Relaxed structures from a DFT study of Sn on B's site in BN (P63/mmc)

They can include metastable forms and reference structures, such as a clean host or a free molecule. Learned potentials proposed many of the starting structures, and made any amorphous part.

A periodic cell (B47N48Sn, charge +1), relaxed in r2SCAN+rVV10:
96
Lattice="3.7508 -6.4965 6.5286 -7.5016 0 6.5286 -5.001 -8.662 0" pbc="T T T"
B -2.498 -2.89 1.403
N -1.249 -3.611 1.523
B -1.25 -5.052 1.6
B 0 -2.89 1.588
B -1.302 -0.775 1.629
B -3.696 -9.448 1.685
B -2.422 -7.236 1.7
N -2.502 -5.776 1.7
B -3.731 -4.982 1.664
N -0.002 -1.444 1.677
N -6.465 -8.058 1.903
N -3.547 -8.062 1.933
N -5.005 -5.523 1.959
Sn -5.013 -7.225 2.825
N 0.001 -7.217 4.823
N 1.252 -5.053 4.831
B -3.748 -12.276 4.875
N -2.5 -11.551 4.869
N -4.999 -11.548 4.925
B -7.512 -10.113 4.949
B -2.489 -10.116 4.923
N -8.75 -9.384 4.898
N -1.251 -9.383 4.862
B -8.767 -7.945 4.937
B -1.236 -7.944 4.896
B 0.004 -5.774 4.851
N -1.251 -5.053 4.901
B -6.256 -3.593 4.936
B -3.75 -3.597 4.949
B -1.248 -3.61 4.913
N -5 -2.887 4.899
N -2.498 -2.888 4.916
B -5.005 -1.441 4.861
B -5 -10.118 5.016
N -6.254 -9.388 5.049
N -3.747 -9.388 5.035
N -7.509 -7.217 5.048
N -5.003 -7.216 5.016
N -2.494 -7.218 5.015
B -7.515 -5.766 5.019
B -2.49 -5.768 4.997
N -3.749 -5.048 5.045
B -6.302 -7.967 5.137
B -3.7 -7.968 5.119
B -5.003 -5.716 5.135
N -6.256 -5.044 5.056
N 0.006 -10.078 7.92
N 1.227 -7.962 7.897
B -0.018 -7.217 7.94
N -9.968 -10.149 8.03
N -2.528 -10.059 7.999
B -1.258 -9.368 7.96
N -8.699 -7.949 8.043
N -1.263 -7.932 7.96
B -2.505 -7.211 8.043
N -0.054 -5.772 7.969
B -1.282 -5.048 8.048
N -6.255 -12.27 8.111
B -7.5 -11.555 8.107
N -7.489 -10.114 8.094
N -5.003 -10.102 8.119
B -8.73 -9.398 8.059
B -6.247 -9.386 8.11
B -3.769 -9.359 8.06
N -6.234 -7.94 8.085
N -3.76 -7.923 8.058
B -7.474 -7.218 8.088
B -5 -7.207 8.114
N -7.501 -5.776 8.126
N -5.011 -5.77 8.111
N -2.519 -5.776 8.076
B -3.758 -5.056 8.113
B -6.26 -5.049 8.129
N -6.252 -3.613 8.119
N -3.744 -3.624 8.1
B -4.988 -2.914 8.079
B -3.836 -13.726 8.195
N -3.757 -12.267 8.243
B -5.007 -11.547 8.152
B -2.532 -11.469 8.225
N -8.75 -13.716 11.341
N -6.251 -9.383 11.333
B -6.248 -7.94 11.329
B -3.75 -7.938 11.344
N -4.999 -7.219 11.316
N -2.499 -7.218 11.348
B -4.998 -5.776 11.338
B -7.503 -14.437 11.357
N -6.251 -13.713 11.398
B -8.75 -12.275 11.363
B -6.255 -12.27 11.396
N -7.502 -11.55 11.358
N -5.001 -11.549 11.44
B -7.499 -10.108 11.355
B -5.004 -10.103 11.384
N -3.752 -9.384 11.386

A periodic cell (B47N48Sn, charge -1), relaxed in r2SCAN+rVV10:
96
Lattice="3.7508 -6.4965 6.5286 -7.5016 0 6.5286 -5.001 -8.662 0" pbc="T T T"
Sn -4.974 -7.207 0.795
B -1.261 -5.06 1.706
N -1.25 -3.611 1.69
B -2.504 -2.887 1.745
B 0 -2.877 1.679
N -3.747 -3.578 1.807
N -2.526 -1.465 1.774
N 0.004 -1.443 1.822
B -3.695 -9.414 1.917
B -2.447 -7.254 1.948
N -2.5 -5.779 1.867
B -1.292 -0.736 1.915
B -3.761 -5.009 1.965
N -6.388 -8.01 2.059
N -3.605 -8.029 2.109
N -5.011 -5.623 2.117
N -2.496 -11.555 4.702
N 1.257 -5.055 4.681
B -3.748 -12.273 4.751
B -2.499 -10.113 4.849
B -8.759 -7.937 4.847
B 0.008 -5.774 4.827
B -5.006 -1.439 4.829
N -4.994 -11.554 4.888
B -7.501 -10.104 4.933
B -4.998 -10.108 4.934
N -8.756 -9.382 4.879
N -3.746 -9.393 4.945
N -1.249 -9.388 4.867
B -6.25 -7.938 4.938
B -3.753 -7.942 4.936
B -1.249 -7.941 4.908
N -7.51 -7.218 4.94
N 0.005 -7.218 4.857
B -7.506 -5.775 4.927
B -5.002 -5.781 4.939
B -2.497 -5.776 4.95
N -1.242 -5.054 4.917
B -6.254 -3.609 4.911
B -3.751 -3.61 4.942
B -1.246 -3.611 4.918
N -5.004 -2.882 4.908
N -2.498 -2.887 4.942
N -6.251 -9.387 4.962
N -5.001 -7.221 4.984
N -2.495 -7.22 4.958
N -6.257 -5.05 4.959
N -3.747 -5.052 4.962
B -7.494 -11.554 8.046
B -5.001 -7.21 8.025
N -5.012 -5.77 7.989
N -2.512 -5.777 7.991
B -3.757 -5.057 7.986
N -3.742 -3.618 7.994
N -6.249 -12.273 8.081
N -7.487 -10.113 8.093
N -4.999 -10.105 8.132
B -6.242 -9.386 8.093
N -6.237 -7.941 8.075
N -3.758 -7.927 8.058
N -1.262 -7.935 8.143
B -2.505 -7.215 8.058
N -7.503 -5.775 8.132
B -1.271 -5.055 8.095
B -6.261 -5.048 8.057
N -6.252 -3.608 8.099
B -4.987 -2.905 8.101
B -4.991 -11.554 8.178
B -8.73 -9.396 8.212
B -3.76 -9.363 8.16
B -7.478 -7.221 8.155
B -0.014 -7.221 8.229
N -0.051 -5.779 8.246
N -3.756 -12.269 8.345
N -9.965 -10.148 8.253
N -2.525 -10.059 8.307
B -1.257 -9.37 8.264
N -8.696 -7.953 8.293
B -3.799 -13.74 8.424
B -2.504 -11.496 8.466
N -3.751 -5.052 10.807
B -7.51 -14.431 11.066
B -8.753 -12.281 11.069
B -4.993 -5.77 11.051
N -6.259 -13.715 11.227
N -7.505 -11.552 11.206
N -4.999 -7.214 11.192
N -2.502 -7.213 11.206
B -6.255 -12.271 11.274
B -7.504 -10.11 11.336
B -6.248 -7.937 11.327
B -3.751 -7.939 11.255
N -5.008 -11.549 11.404
B -5.003 -10.105 11.392
N -6.253 -9.383 11.372
N -3.754 -9.378 11.389

A periodic cell (B47N48Sn, atomic moments summing to 0.7 μB), relaxed in r2SCAN+rVV10:
96
Lattice="3.7508 -6.4965 6.5286 -7.5016 0 6.5286 -5.001 -8.662 0" pbc="T T T"
B -1.298 -0.75 1.204
N -0.003 -1.441 1.373
N -3.751 -3.583 1.547
B -2.507 -2.889 1.475
B -0.004 -2.881 1.512
N -3.604 -8.036 1.631
N -1.253 -3.607 1.556
B -2.449 -7.233 1.659
N -2.505 -5.774 1.749
B -1.257 -5.05 1.666
B -3.752 -5.007 1.75
N -5.027 -5.574 1.951
Sn -5.219 -7.434 2.606
N -0.001 -7.216 4.824
B 0.001 -5.771 4.833
N 1.249 -5.047 4.797
B -3.749 -12.268 4.856
N -5 -11.543 4.917
N -2.499 -11.545 4.866
B -2.496 -10.105 4.938
N -8.748 -9.381 4.922
N -1.249 -9.381 4.891
B -1.246 -7.939 4.913
N -1.251 -5.049 4.897
B -6.25 -3.606 4.942
B -1.249 -3.605 4.913
N -4.999 -2.887 4.913
N -2.499 -2.883 4.934
B -5 -1.441 4.876
B -7.503 -10.104 4.981
B -4.999 -10.107 5.041
B -8.753 -7.939 4.963
N -2.496 -7.215 5.045
B -7.503 -5.77 5.044
B -2.495 -5.768 5.013
B -3.75 -3.604 4.967
N -6.251 -9.383 5.106
N -3.748 -9.379 5.062
N -7.5 -7.216 5.09
N -6.248 -5.05 5.083
N -3.747 -5.047 5.08
B -6.26 -7.943 5.201
B -3.73 -7.943 5.186
B -4.996 -5.752 5.2
N -4.99 -7.209 5.314
N -2.636 -14.49 7.59
B -3.814 -13.724 7.82
N 1.219 -7.964 7.856
B -0.02 -7.218 7.945
N -0.055 -5.773 7.929
N -9.96 -10.148 7.989
B -11.198 -9.429 7.977
N -6.252 -12.27 8.136
N -3.753 -12.273 8.056
B -4.999 -11.55 8.128
N -2.524 -10.053 8.066
B -8.729 -9.392 8.095
B -3.765 -9.356 8.145
B -1.257 -9.364 8.079
N -8.703 -7.946 8.117
N -1.263 -7.927 8.078
B -1.276 -5.049 8.095
N -6.254 -3.604 8.13
B -4.986 -2.909 8.092
B -7.496 -11.552 8.162
B -2.52 -11.484 8.173
N -7.487 -10.111 8.167
N -5 -10.103 8.185
B -6.244 -9.384 8.203
N -6.237 -7.939 8.224
N -3.758 -7.92 8.201
B -7.478 -7.214 8.193
B -5.002 -7.204 8.234
B -2.507 -7.209 8.161
N -7.502 -5.769 8.208
N -5.01 -5.764 8.232
N -2.515 -5.771 8.184
B -3.757 -5.053 8.21
B -6.259 -5.042 8.202
N -3.742 -3.619 8.168
N -8.748 -13.712 11.32
N -6.249 -9.384 11.348
B -6.25 -7.94 11.327
B -3.748 -7.94 11.339
N -4.999 -7.218 11.308
B -4.997 -5.77 11.331
B -7.502 -14.433 11.364
N -6.247 -13.714 11.415
B -8.75 -12.272 11.367
B -6.249 -12.271 11.417
N -7.498 -11.548 11.383
B -7.499 -10.106 11.38
B -4.999 -10.106 11.39
N -3.747 -9.386 11.38
N -2.497 -7.217 11.355
N -4.996 -11.549 11.453

A periodic cell (B47N48Sn, charge -1), relaxed in r2SCAN+rVV10:
96
Lattice="3.7508 -6.4965 6.5286 -7.5016 0 6.5286 -5.001 -8.662 0" pbc="T T T"
N -2.517 -5.797 1.243
N -0.006 -1.453 1.192
B -1.31 -0.75 1.284
B -3.771 -5.018 1.356
N -1.27 -3.617 1.421
B -2.526 -2.891 1.37
N -4.999 -5.654 1.547
Sn -4.654 -7.475 2.416
B -6.288 -3.586 4.822
N -5.035 -2.869 4.806
B -5.05 -1.416 4.83
B -3.79 -12.245 4.901
N -5.043 -11.518 4.931
N -2.545 -11.517 4.901
B -7.544 -10.074 4.914
N -8.789 -9.356 4.871
N -1.293 -9.356 4.916
B -8.793 -7.904 4.877
N -7.525 -7.19 4.933
N -0.043 -7.193 4.863
B -7.538 -5.748 4.888
B -0.037 -5.748 4.873
N -6.284 -5.029 4.946
N -1.292 -5.027 4.908
N 1.208 -5.024 4.855
B -3.791 -3.586 4.888
B -1.29 -3.581 4.902
N -2.54 -2.86 4.881
B -5.04 -10.078 5.048
B -2.544 -10.079 4.982
N -6.29 -9.352 5.04
B -1.291 -7.914 4.961
B -2.538 -5.751 5.024
N -3.79 -5.029 5.022
N -3.791 -9.358 5.141
B -6.292 -7.908 5.127
N -2.537 -7.192 5.12
B -5.043 -5.745 5.125
B -3.79 -7.913 5.205
N -5.049 -7.182 5.33
N -11.073 -8.056 7.055
B -11.203 -9.444 7.537
B -9.942 -7.257 7.562
N -9.999 -10.137 7.928
N -0.017 -10.08 7.916
N 1.201 -7.966 7.881
B -7.518 -2.888 7.932
N -2.62 -14.521 7.97
B -8.756 -9.4 8.015
N -8.739 -7.954 7.952
B -0.036 -7.223 8.031
B -8.778 -5.066 7.954
B -3.789 -13.741 8.069
B -2.509 -11.528 8.118
N -2.535 -10.079 8.114
B -1.276 -9.376 8.058
N -1.284 -7.937 8.127
B -7.512 -7.224 8.131
N -7.527 -5.779 8.1
N -0.056 -5.78 8.074
N -6.274 -3.612 8.084
B -5.015 -2.902 8.11
N -6.272 -12.276 8.221
N -3.763 -12.281 8.186
B -7.519 -11.558 8.225
B -5.01 -11.561 8.217
N -7.519 -10.114 8.193
N -5.023 -10.111 8.238
B -6.269 -9.39 8.238
B -3.778 -9.375 8.209
B -2.53 -7.217 8.227
N -2.537 -5.777 8.242
B -6.281 -5.052 8.175
B -1.289 -5.059 8.193
N -3.771 -3.616 8.236
N -6.272 -7.945 8.256
N -3.781 -7.934 8.263
B -5.027 -7.214 8.279
N -5.035 -5.771 8.279
B -3.78 -5.057 8.277
N -5.032 -11.525 11.314
B -5.036 -10.084 11.3
N -6.29 -9.359 11.321
N -3.786 -9.365 11.285
B -3.779 -7.912 11.346
N -6.272 -13.68 11.44
B -6.287 -12.257 11.367
N -7.54 -11.524 11.395
B -7.542 -10.086 11.377
B -6.285 -7.912 11.355
N -5.04 -7.191 11.372
N -2.539 -7.211 11.426
B -5.025 -5.739 11.45
N -8.801 -13.682 11.54
B -8.794 -12.262 11.456
B -7.531 -14.419 11.895

A periodic cell (B47N48Sn, charge -1), relaxed in r2SCAN+rVV10:
96
Lattice="3.7508 -6.4965 6.5286 -7.5016 0 6.5286 -5.001 -8.662 0" pbc="T T T"
Sn -4.717 -7.165 0.741
N -6.376 -7.994 1.561
B -0.009 -2.862 1.726
B -1.287 -0.712 1.744
B -1.27 -5.042 1.83
N -1.261 -3.593 1.782
B -2.513 -2.863 1.848
N -2.531 -1.44 1.8
N 0.002 -1.424 1.806
N -3.758 -3.553 1.933
B -3.706 -9.396 1.997
N -2.505 -5.762 2.047
B -2.456 -7.245 2.13
N -5.028 -5.619 2.073
B -3.774 -4.988 2.072
N -3.625 -8.023 2.317
N 1.244 -5.04 4.74
B -3.76 -12.259 4.804
N -2.505 -11.543 4.757
B -8.767 -7.922 4.773
B -5.017 -1.423 4.823
N -5.006 -11.538 4.929
B -7.512 -10.087 4.93
B -2.509 -10.101 4.914
N -8.766 -9.365 4.857
N -1.257 -9.376 4.93
B -6.259 -7.923 4.945
N -7.516 -7.203 4.878
N -0.005 -7.204 4.926
B -7.514 -5.76 4.886
B -0.002 -5.76 4.897
B -6.264 -3.593 4.923
N -5.015 -2.865 4.935
B -5.008 -10.092 4.968
N -6.26 -9.37 4.956
N -3.755 -9.38 5.015
B -3.763 -7.928 4.991
B -1.258 -7.929 4.985
N -5.014 -7.204 5.024
N -2.504 -7.205 5.043
B -5.014 -5.764 4.982
B -2.507 -5.762 5.021
N -6.267 -5.035 4.966
N -3.759 -5.036 5.016
N -1.251 -5.039 4.988
B -3.762 -3.592 4.98
B -1.257 -3.596 4.965
N -2.509 -2.871 4.973
N -5.024 -5.753 8.032
N -2.524 -5.757 8.036
B -3.77 -5.037 8.027
N -3.755 -3.597 8.024
N -6.259 -12.252 8.059
B -7.506 -11.534 8.057
B -5 -11.532 8.114
N -7.502 -10.092 8.116
N -5.011 -10.083 8.125
B -6.256 -9.366 8.113
N -6.254 -7.922 8.11
N -3.769 -7.907 8.101
B -5.015 -7.192 8.064
B -2.516 -7.196 8.105
B -6.272 -5.032 8.116
B -1.277 -5.035 8.09
B -5.001 -2.884 8.138
B -3.785 -13.713 8.158
N -3.757 -12.246 8.168
B -3.77 -9.345 8.17
N -1.271 -7.913 8.2
B -7.496 -7.202 8.227
B -0.02 -7.198 8.233
N -7.516 -5.758 8.216
N -0.05 -5.757 8.183
N -6.262 -3.593 8.156
N -9.977 -10.126 8.3
N -2.532 -10.043 8.31
B -8.744 -9.377 8.271
B -1.267 -9.348 8.33
B -2.512 -11.49 8.377
N -8.713 -7.936 8.391
N -3.779 -5.038 10.823
B -7.522 -14.416 11.047
N -6.261 -13.7 11.125
B -8.768 -12.264 11.078
B -5.014 -5.759 11.078
B -6.262 -12.258 11.199
N -7.516 -11.536 11.171
N -5.011 -7.201 11.223
N -2.513 -7.199 11.194
N -5.016 -11.536 11.349
B -7.514 -10.098 11.347
B -3.761 -7.924 11.261
B -5.013 -10.092 11.377
N -6.263 -9.37 11.384
N -3.764 -9.365 11.391
B -6.259 -7.923 11.368

A periodic cell (B99N100Sn, charge +1), relaxed in r2SCAN+rVV10:
200
Lattice="12.5026 0 0 6.2513 10.8276 0 0 0 13.0573" pbc="T T T"
N 3.795 0.718 1.492
N 6.25 0.721 1.49
N 8.706 0.718 1.466
B 5.021 1.449 1.508
B 7.48 1.449 1.497
N 11.233 5.095 1.476
N 13.77 5.095 1.47
B 9.987 5.791 1.499
B 12.502 5.795 1.466
B 15.017 5.791 1.487
N 10.003 7.22 1.487
N 12.503 7.228 1.467
N 15.001 7.219 1.462
B 8.757 7.919 1.503
B 11.253 7.941 1.475
B 13.752 7.941 1.458
B 16.246 7.921 1.481
N 8.778 9.347 1.488
N 16.227 9.349 1.458
N 11.259 9.38 1.484
N 13.745 9.38 1.464
B 10.018 10.097 1.484
B 12.502 10.105 1.475
B 14.986 10.097 1.456
N 5.003 2.891 1.577
N 7.497 2.891 1.575
B 3.755 3.614 1.615
B 6.25 3.614 1.585
B 8.745 3.613 1.617
N 3.754 5.055 1.564
N 6.251 5.053 1.611
N 8.747 5.055 1.575
B 5.004 5.773 1.574
B 7.497 5.773 1.583
N 5 7.214 1.559
N 7.499 7.214 1.573
B 6.249 7.933 1.608
B 2.582 1.431 1.715
B 9.917 1.429 1.714
N 2.503 2.892 1.735
N 9.998 2.89 1.738
B 11.222 3.691 1.725
B 13.78 3.691 1.721
N 6.25 9.379 1.726
B 7.553 10.041 1.71
B 17.448 10.041 1.706
N 1.462 0.598 1.967
N 11.028 0.593 1.99
N 12.501 3.151 2.012
Sn 12.504 1.44 2.887
B 6.25 0.72 4.893
N 5.001 1.444 4.924
N 7.5 1.444 4.925
B 5.003 2.888 4.932
B 7.498 2.888 4.935
N 6.25 3.61 4.907
B 3.751 5.056 4.932
B 6.25 5.054 4.905
B 8.75 5.056 4.936
N 4.999 5.776 4.904
N 7.501 5.776 4.907
N 10.001 5.776 4.928
N 12.501 5.776 4.947
N 15.001 5.776 4.922
B 4.998 7.217 4.931
B 7.502 7.217 4.933
B 10.003 7.22 4.895
B 12.502 7.223 4.878
B 15 7.221 4.891
N 8.752 7.941 4.925
N 11.251 7.941 4.863
N 13.752 7.941 4.86
N 16.251 7.941 4.92
B 11.254 9.383 4.877
B 13.749 9.383 4.875
N 10.001 10.106 4.945
N 12.502 10.106 4.862
N 15.002 10.107 4.942
B 3.764 0.717 4.997
B 8.736 0.717 4.997
N 3.749 3.61 4.972
N 8.752 3.61 4.977
B 11.249 5.069 5.001
B 13.754 5.069 4.997
N 6.25 7.942 4.971
B 8.763 9.375 4.995
B 16.241 9.375 4.993
N 2.507 1.444 5.117
N 9.993 1.444 5.12
N 12.502 1.444 5.083
B 2.512 2.896 5.084
B 9.989 2.896 5.087
N 11.248 3.617 5.122
N 13.755 3.617 5.12
B 6.25 9.37 5.082
N 7.505 10.1 5.115
N 17.498 10.1 5.117
B 1.3 0.693 5.196
B 11.201 0.693 5.197
B 12.501 2.946 5.198
N 1.25 0.722 8.213
N 3.751 0.722 8.195
N 6.251 0.722 8.168
N 8.752 0.722 8.193
N 11.252 0.722 8.212
B 2.504 1.445 8.22
B 5.002 1.444 8.186
B 7.5 1.444 8.186
B 9.998 1.445 8.219
B 12.502 1.444 8.238
N 2.501 2.888 8.214
N 5.001 2.888 8.182
N 7.501 2.888 8.183
N 10.002 2.888 8.215
N 12.502 2.887 8.215
B 3.753 3.611 8.197
B 6.251 3.61 8.18
B 8.749 3.611 8.2
B 11.249 3.612 8.221
B 13.755 3.612 8.22
N 3.751 5.053 8.178
N 6.251 5.053 8.171
N 8.752 5.053 8.183
N 11.252 5.053 8.195
N 13.753 5.053 8.193
B 5.001 5.774 8.176
B 7.501 5.774 8.179
B 10.001 5.776 8.187
B 12.502 5.776 8.188
B 15.004 5.776 8.182
N 5.001 7.218 8.176
N 7.502 7.218 8.18
N 10.002 7.219 8.169
N 12.502 7.218 8.158
N 15.003 7.218 8.162
B 6.251 7.938 8.195
B 8.752 7.939 8.186
B 11.252 7.94 8.164
B 13.753 7.94 8.161
B 16.253 7.939 8.18
N 6.251 9.384 8.211
N 8.752 9.384 8.195
N 11.252 9.384 8.159
N 13.753 9.384 8.155
N 16.253 9.384 8.189
B 7.502 10.102 8.219
B 10.003 10.105 8.189
B 12.502 10.106 8.163
B 15.002 10.105 8.185
B 17.502 10.102 8.216
B 3.752 0.722 11.411
B 6.252 0.722 11.382
B 8.752 0.722 11.403
B 11.253 0.722 11.445
N 2.501 1.444 11.44
N 5.002 1.444 11.397
N 7.502 1.444 11.393
N 10.003 1.443 11.434
B 2.501 2.887 11.433
B 5.002 2.887 11.41
B 7.502 2.887 11.41
B 10.003 2.887 11.433
B 12.503 2.887 11.449
N 3.751 3.609 11.419
N 6.252 3.609 11.41
N 8.752 3.609 11.422
N 11.253 3.609 11.437
N 13.753 3.609 11.435
B 3.752 5.053 11.403
B 6.252 5.053 11.409
B 8.752 5.053 11.41
B 11.253 5.053 11.408
B 13.754 5.053 11.404
N 5.002 5.774 11.402
N 7.502 5.774 11.409
N 10.002 5.774 11.396
N 12.503 5.774 11.386
N 15.004 5.774 11.386
B 5.002 7.218 11.399
B 7.502 7.218 11.406
B 10.003 7.218 11.383
B 12.503 7.218 11.366
B 15.004 7.218 11.373
N 6.252 7.94 11.413
N 8.752 7.94 11.395
N 11.253 7.94 11.366
N 13.754 7.94 11.358
N 16.254 7.94 11.382
B 6.252 9.384 11.427
B 8.752 9.384 11.409
B 11.253 9.384 11.371
B 13.754 9.384 11.364
B 16.254 9.384 11.398
N 7.502 10.106 11.436
N 10.002 10.106 11.393
N 12.503 10.106 11.365
N 15.004 10.106 11.38
N 17.504 10.106 11.428
B 1.251 0.722 11.451
N 12.503 1.444 11.462

A periodic cell (B99N100Sn, charge -1), relaxed in r2SCAN+rVV10:
200
Lattice="12.5026 0 0 6.2513 10.8276 0 0 0 13.0573" pbc="T T T"
Sn 12.528 1.45 0.805
N 6.251 0.719 1.595
N 5.003 2.889 1.646
N 7.5 2.889 1.633
B 6.251 3.61 1.615
N 6.25 5.053 1.604
N 8.749 5.054 1.634
B 5 5.774 1.63
B 7.5 5.775 1.613
N 7.5 7.217 1.638
N 10.004 7.22 1.594
N 12.503 7.226 1.616
N 15.001 7.219 1.626
B 11.253 7.94 1.601
B 13.751 7.941 1.616
N 11.259 9.38 1.602
N 13.746 9.38 1.613
B 12.502 10.104 1.6
B 5.014 1.444 1.663
B 7.488 1.444 1.658
B 3.742 3.603 1.717
B 8.761 3.605 1.69
N 3.752 5.053 1.664
B 9.995 5.786 1.659
B 12.502 5.789 1.734
B 15.01 5.786 1.688
N 5.001 7.216 1.657
B 8.758 7.929 1.658
B 16.246 7.928 1.682
B 6.251 7.951 1.703
B 10.015 10.098 1.721
B 14.99 10.098 1.726
N 3.796 0.714 1.781
N 8.707 0.714 1.772
N 10 2.889 1.836
N 11.236 5.096 1.781
N 13.768 5.096 1.799
N 8.781 9.349 1.774
N 16.223 9.348 1.786
N 6.252 9.382 1.848
B 9.959 1.417 1.926
N 2.503 2.888 1.873
B 11.254 3.661 1.944
B 17.458 10.082 1.935
B 2.546 1.413 1.964
B 13.749 3.661 1.965
B 7.549 10.081 1.951
N 1.387 0.642 2.134
N 11.119 0.646 2.074
N 12.501 3.043 2.117
B 1.246 0.725 4.924
B 3.748 0.724 4.935
B 6.251 0.723 4.911
B 8.755 0.724 4.928
B 11.258 0.725 4.923
N 5.002 1.444 4.926
N 7.501 1.445 4.921
B 5.001 2.888 4.924
B 7.502 2.888 4.917
B 10.004 2.887 4.942
B 12.503 2.882 4.927
N 3.753 3.61 4.943
N 6.251 3.61 4.914
N 8.75 3.611 4.932
B 13.754 5.05 4.939
B 3.751 5.052 4.928
B 6.252 5.053 4.91
B 8.752 5.053 4.919
B 11.252 5.05 4.935
N 5.002 5.775 4.918
N 7.501 5.775 4.912
N 10.001 5.775 4.926
N 12.503 5.775 4.933
N 15.004 5.775 4.934
B 5.002 7.219 4.923
B 7.501 7.219 4.92
B 10.001 7.218 4.913
B 12.503 7.217 4.909
B 15.004 7.218 4.918
N 6.251 7.939 4.935
N 8.752 7.939 4.924
N 11.252 7.94 4.905
N 13.753 7.94 4.908
N 16.254 7.94 4.927
B 6.252 9.386 4.944
B 8.749 9.386 4.934
B 11.251 9.385 4.906
B 13.754 9.385 4.905
B 16.256 9.386 4.93
N 10.002 10.106 4.928
N 12.503 10.106 4.902
N 15.003 10.106 4.925
N 2.503 1.445 4.961
N 10 1.445 4.952
N 12.502 1.444 4.969
B 2.5 2.887 4.951
N 11.25 3.611 4.958
N 13.755 3.61 4.963
N 7.502 10.103 4.958
N 17.504 10.104 4.953
N 1.254 0.718 8.027
N 11.251 0.718 8.024
B 12.504 1.441 8.028
N 12.505 2.887 8.028
N 3.754 0.718 8.106
N 6.252 0.718 8.147
N 8.751 0.719 8.104
B 2.501 1.44 8.065
B 5.002 1.44 8.133
B 7.502 1.44 8.132
B 10.004 1.44 8.063
N 2.503 2.884 8.084
N 5.003 2.884 8.143
N 7.503 2.884 8.143
N 10.004 2.884 8.083
B 3.752 3.606 8.123
B 8.755 3.605 8.124
B 11.255 3.606 8.065
B 13.754 3.606 8.065
N 8.755 5.05 8.143
N 3.754 5.05 8.14
N 11.255 5.051 8.107
N 13.757 5.051 8.107
B 5.004 5.772 8.147
B 7.505 5.772 8.149
B 10.005 5.771 8.133
B 12.506 5.771 8.117
B 15.006 5.772 8.13
N 5.004 7.215 8.136
N 7.505 7.215 8.139
N 10.006 7.215 8.148
N 12.506 7.216 8.145
N 15.006 7.216 8.141
B 6.254 7.938 8.118
B 8.755 7.937 8.132
B 11.256 7.937 8.147
B 13.756 7.937 8.143
B 16.256 7.938 8.127
N 6.253 9.38 8.078
N 8.754 9.379 8.105
N 11.254 9.38 8.146
N 13.754 9.381 8.142
N 16.254 9.38 8.101
B 7.504 10.104 8.063
B 10.003 10.102 8.117
B 12.504 10.102 8.145
B 15.005 10.103 8.113
B 17.505 10.103 8.061
B 6.253 3.606 8.151
N 6.255 5.05 8.156
N 12.501 1.445 10.804
B 1.241 0.728 11.051
B 11.26 0.728 11.051
B 12.502 2.878 11.052
N 2.496 1.444 11.189
N 10.007 1.444 11.194
B 2.498 2.887 11.244
B 10.005 2.887 11.249
N 11.255 3.606 11.192
N 13.75 3.607 11.189
B 6.251 9.388 11.242
N 7.5 10.111 11.187
N 17.505 10.111 11.189
B 3.744 0.725 11.327
B 8.759 0.724 11.329
B 11.254 5.047 11.329
B 13.751 5.047 11.326
B 8.747 9.39 11.326
B 16.258 9.39 11.325
B 6.251 0.724 11.421
N 4.997 1.444 11.4
N 7.505 1.444 11.402
B 4.998 2.888 11.407
B 7.504 2.888 11.409
N 3.747 3.608 11.367
N 6.251 3.609 11.434
N 8.756 3.608 11.371
B 3.749 5.052 11.404
B 6.251 5.054 11.436
B 8.754 5.052 11.409
N 5 5.776 11.429
N 7.502 5.776 11.432
N 10.004 5.773 11.402
N 12.502 5.772 11.362
N 15 5.773 11.397
B 5.001 7.222 11.402
B 7.501 7.222 11.405
B 10.001 7.219 11.421
B 12.502 7.217 11.415
B 15.003 7.219 11.416
N 6.251 7.945 11.362
N 8.75 7.944 11.399
N 11.252 7.941 11.425
N 13.753 7.941 11.421
N 16.254 7.945 11.394
B 11.25 9.386 11.416
B 13.755 9.386 11.415
N 9.999 10.108 11.362
N 12.502 10.107 11.424
N 15.005 10.108 11.361
